HfZr2Rh3 (Immm)

The starting structure is a calculated one from the Alexandria database (agm005725963).

How was it computed?
r2SCAN: meta-GGA DFT (VASP), gave the structure
PBEsol: plane-wave DFT (Quantum ESPRESSO), relaxed for itself
PET-MAD-S 1.6: machine-learned potential, relaxed for itself
OFR2: meta-GGA DFT (VASP), at the r2SCAN geometry

Computing times, on virtual CPUs of a shared AMD EPYC server
Method | k-points | One run
r2SCAN (VASP) | 11×11×11 | not given
r2SCAN (GPAW) | 11×11×11 | 40 min on 8 CPUs
PBEsol (Quantum ESPRESSO) | 11×11×11 | not given
OFR2 (VASP) | 11×11×11 | not given
PET-MAD-S 1.6 | n/a | under 1 s on 1 CPU
One run is the wall time to compute the 6-atom cell from scratch, at fixed geometry with those k-points, plus any analysis of its bands, orbitals and charges, which differs between methods.

OFR2 is an orbital-free form of r2SCAN, made for metals, which takes the density's Laplacian in place of the kinetic energy density. The density of states is a broadened average over interpolated bands, and can be 20% or more from the value at the Fermi level itself.

Where are the atoms?
The crystal is orthorhombic (Immm). Its primitive cell in extended XYZ format, in Å:
6
Lattice="-3.2522 0 0 0 4.3724 0 1.6261 -2.1862 -7.5285" pbc="T T T"
Zr 0 2.186 -2.632
Zr -1.626 0 -4.897
Rh -1.626 2.186 0
Rh 0 2.186 -5.374
Rh -1.626 0 -2.154
Hf 0 0 0

What does the calculation predict?
Method | Formation energy (eV/atom) | Volume per atom (Å³) | Bulk modulus (GPa) | Density of states within 0.4 eV of E_F (states/eV per atom)
r2SCAN | −0.939 | 17.84 | n/a | 0.47
PBEsol | −0.854 | 17.47 | n/a | 0.52
PET-MAD-S 1.6 | −0.916 | 17.95 | 166 | n/a
OFR2 | n/a | n/a | n/a | 0.51

It has no band gap in r2SCAN, and the states at the Fermi level are mainly Rh d and Zr d.

What is known of its stability?
At 0 K, PET-MAD-S 1.6 finds no imaginary vibration in a supercell of 48 atoms.